Relaxed structures: WSSe

In WSSe, every W atom was replaced by Nb or Mo. Each began in the structure of WSSe, and the atoms and the lattice relaxed within its symmetry.

NbSSe (P-3m1), relaxed in PBE+D3(BJ) (VASP):
{"group": "P-3m1", "cell": {"a": 3.367, "c": 12.195}, "sites": [["Nb", "2d", "1/3", "2/3", 0.236], ["S", "2d", "1/3", "2/3", 0.887], ["Se", "2d", "1/3", "2/3", 0.6218]]}
